Relaxed structures: SnS

In SnS, one Sn atom in 16 was replaced by Na or Zr. All runs used one cell of 32 atoms, in which the atoms and the lattice relaxed.

SnS (Pnma), relaxed in HSE06 (VASP):
{"group": "Pnma", "cell": {"a": 11.357, "b": 3.962, "c": 4.484}, "sites": [["S", "4c", 0.1522, 0.25, 0.5133], ["Sn", "4c", 0.1215, 0.75, 0.1302]]}

Na substituting for Sn in SnS (Pnma), 1 in 16, relaxed in r2SCAN (our DFT code):
32
Lattice="-0.0285 0 -8.9546 -0.0143 -7.8443 -4.4773 -11.4252 0 -0.0384" pbc="T T T"
Sn -4.414 -6.864 -11.768
S -1.771 -6.864 -11.275
S -9.775 -4.838 -11.107
Sn -7.269 -4.867 -10.714
Sn -1.378 -4.918 -9.548
S -7.437 -6.864 -8.969
S -3.98 -4.895 -9.03
S -4.005 -0.996 -9.003
S -7.448 -2.912 -8.914
Sn -9.995 -6.864 -8.478
Sn -10.051 -2.934 -8.355
Sn -4.365 -6.864 -7.337
Sn -4.369 -2.96 -7.283
S -1.8 -6.864 -6.773
S -1.769 -2.948 -6.762
S -9.682 -4.977 -6.674
S -9.76 -1.045 -6.63
Sn -7.255 -1.017 -6.237
Sn -7.101 -4.941 -6.146
Sn -1.363 -0.965 -5.07
Sn -1.433 -4.894 -5.047
S -3.966 -0.988 -4.552
S -7.281 -6.864 -4.462
S -3.99 -4.888 -4.526
S -7.434 -2.971 -4.437
Na -10.047 -6.864 -4.072
Sn -10.037 -2.949 -3.878
Sn -4.355 -2.923 -2.805
S -1.755 -2.935 -2.285
S -9.668 -0.907 -2.196
Sn -7.086 -0.943 -1.668
Sn -1.419 -0.989 -0.57

Na substituting for Sn in SnS (Pnma), 1 in 16, relaxed in PBEsol (our DFT code) (doubtful: it relaxed to a cell whose proportions differ from the given one's by over 8%):
32
Lattice="-0.0124 0 -8.3484 -0.0062 -7.9008 -4.1742 -11.2493 0 -0.0157" pbc="T T T"
Sn -4.327 -6.913 -10.868
S -1.654 -6.913 -10.558
S -9.631 -4.886 -10.256
Sn -7.089 -4.918 -10.079
Sn -1.355 -4.956 -8.769
Sn -1.393 -1.02 -8.759
S -3.958 -4.932 -8.462
S -3.979 -0.999 -8.457
S -7.228 -6.913 -8.27
S -7.269 -2.923 -8.242
Sn -9.83 -6.913 -8.054
Sn -9.896 -2.971 -7.945
Sn -4.282 -6.913 -6.689
Sn -4.313 -2.973 -6.668
S -1.686 -6.913 -6.365
S -1.693 -2.953 -6.362
S -9.598 -4.991 -6.175
S -9.625 -1.04 -6.082
Sn -7.083 -1.008 -5.905
Sn -7.006 -4.986 -5.828
Sn -1.387 -4.905 -4.584
Sn -1.349 -0.969 -4.595
S -3.973 -4.927 -4.283
S -3.951 -0.994 -4.288
S -7.105 -6.913 -4.054
S -7.263 -3.002 -4.068
Na -9.888 -6.913 -3.842
Sn -9.89 -2.955 -3.77
Sn -4.307 -2.952 -2.494
S -1.687 -2.972 -2.187
S -9.592 -0.934 -2.001
Sn -7 -0.94 -1.653

Na substituting for Sn in SnS (Pnma), 1 in 16, relaxed in HSE06 (VASP):
32
Lattice="-0.0379 0 -8.8807 -0.019 -7.8271 -4.4404 -11.3722 0 -0.0502" pbc="T T T"
Sn -4.424 -6.849 -11.669
S -1.783 -6.849 -11.187
S -9.734 -4.817 -11.002
Sn -7.237 -4.859 -10.643
Sn -1.376 -4.909 -9.459
Sn -1.459 -0.993 -9.439
S -3.975 -4.887 -8.961
S -7.411 -6.849 -8.899
S -4.013 -0.995 -8.95
S -7.411 -2.905 -8.844
Sn -9.967 -6.849 -8.437
Sn -10.017 -2.925 -8.309
Sn -4.353 -6.849 -7.267
Sn -4.37 -2.954 -7.219
S -1.802 -6.849 -6.73
S -1.778 -2.939 -6.721
S -9.628 -4.961 -6.635
S -9.715 -1.054 -6.562
Sn -7.218 -1.012 -6.203
Sn -7.063 -4.928 -6.112
Sn -1.44 -4.877 -4.999
Sn -1.357 -0.961 -5.019
S -3.994 -4.875 -4.509
S -3.956 -0.984 -4.521
S -7.232 -6.849 -4.423
S -7.392 -2.965 -4.403
Na -9.999 -6.849 -4.026
Sn -9.998 -2.945 -3.869
Sn -4.351 -2.916 -2.779
S -1.759 -2.932 -2.281
S -9.609 -0.909 -2.195
Sn -7.045 -0.942 -1.671

Zr substituting for Sn in SnS (Pnma), 1 in 16, relaxed in r2SCAN (our DFT code):
32
Lattice="0.0426 0 -8.6276 0.0213 -7.9097 -4.3138 -11.8419 0 0.0602" pbc="T T T"
Sn -4.383 -6.921 -11.187
S -9.989 -5.119 -10.909
S -1.793 -6.921 -10.817
Sn -7.345 -4.971 -10.242
Sn -1.437 -4.95 -9.048
Sn -1.52 -1 -9.033
S -4.051 -4.937 -8.664
S -4.126 -1.009 -8.666
S -7.837 -6.921 -8.468
S -7.783 -3.018 -8.514
Sn -10.439 -2.676 -8.352
Sn -10.443 -6.921 -8.017
Sn -4.414 -6.921 -6.935
Sn -4.409 -2.977 -6.889
S -10.01 -0.813 -6.595
S -1.813 -6.921 -6.493
S -1.783 -2.978 -6.495
S -9.986 -5.141 -5.991
Sn -7.241 -4.801 -6.007
Sn -7.366 -0.962 -5.928
Sn -1.541 -4.933 -4.719
Sn -1.459 -0.982 -4.734
S -4.147 -4.923 -4.352
S -4.072 -0.995 -4.35
S -7.449 -6.921 -4.238
S -7.805 -2.915 -4.201
Zr -9.844 -6.921 -4.089
Sn -10.46 -3.256 -4.039
Sn -4.43 -2.955 -2.575
S -1.804 -2.954 -2.181
Sn -7.263 -1.131 -1.693
S -10.007 -0.791 -1.677

Zr substituting for Sn in SnS (Pnma), 1 in 16, relaxed in PBEsol (our DFT code):
32
Lattice="0.0192 0 -8.0881 0.0096 -7.9014 -4.0441 -11.5489 0 0.0258" pbc="T T T"
Sn -4.315 -6.914 -10.262
S -9.809 -5.103 -10.211
S -1.693 -6.914 -10.144
Sn -7.106 -4.937 -9.853
Sn -1.452 -0.985 -8.255
Sn -1.381 -4.927 -8.247
S -4.02 -4.927 -8.136
S -4.07 -0.997 -8.138
S -7.529 -6.914 -7.982
S -7.577 -3.015 -7.995
Sn -10.215 -2.799 -7.953
Sn -10.185 -6.914 -7.943
Sn -4.364 -6.914 -6.275
Sn -4.338 -2.961 -6.234
S -9.819 -0.823 -6.167
S -1.733 -6.914 -6.111
S -1.673 -2.971 -6.105
Sn -7.106 -4.874 -5.885
S -9.819 -5.093 -5.788
Sn -7.116 -0.989 -5.809
Sn -1.461 -4.941 -4.211
Sn -1.39 -0.999 -4.203
S -4.079 -4.929 -4.093
S -4.03 -0.999 -4.092
S -7.419 -6.914 -3.963
S -7.587 -2.911 -3.951
Zr -9.835 -6.914 -3.95
Sn -10.225 -3.127 -3.909
Sn -4.348 -2.965 -2.19
S -1.683 -2.955 -2.061
Sn -7.116 -1.052 -1.841
S -9.829 -0.833 -1.744

Zr substituting for Sn in SnS (Pnma), 1 in 16, relaxed in HSE06 (VASP):
32
Lattice="0.0446 0 -8.5007 0.0223 -7.9278 -4.2504 -11.8401 0 0.0622" pbc="T T T"
Sn -4.379 -6.937 -11.009
S -1.804 -6.937 -10.674
S -9.971 -5.145 -10.733
Sn -7.314 -4.974 -10.093
Sn -1.459 -4.952 -8.897
Sn -1.538 -1.005 -8.886
S -4.147 -1.005 -8.573
S -4.061 -4.945 -8.548
S -7.778 -3.022 -8.368
S -7.814 -6.937 -8.33
Sn -10.441 -2.671 -8.243
Sn -10.409 -6.937 -7.967
Sn -4.413 -6.937 -6.795
Sn -4.416 -2.977 -6.771
S -9.993 -0.8 -6.483
S -1.825 -6.937 -6.409
S -1.797 -2.98 -6.415
S -9.982 -5.157 -5.894
Sn -7.207 -4.808 -5.909
Sn -7.336 -0.972 -5.843
Sn -1.561 -4.941 -4.635
Sn -1.481 -0.994 -4.646
S -4.169 -4.94 -4.323
S -4.083 -1.001 -4.297
S -7.426 -6.937 -4.146
S -7.801 -2.924 -4.117
Zr -9.808 -6.937 -4.04
Sn -10.464 -3.275 -3.992
Sn -4.438 -2.969 -2.52
S -1.82 -2.966 -2.165
Sn -7.23 -1.137 -1.658
S -10.004 -0.789 -1.643
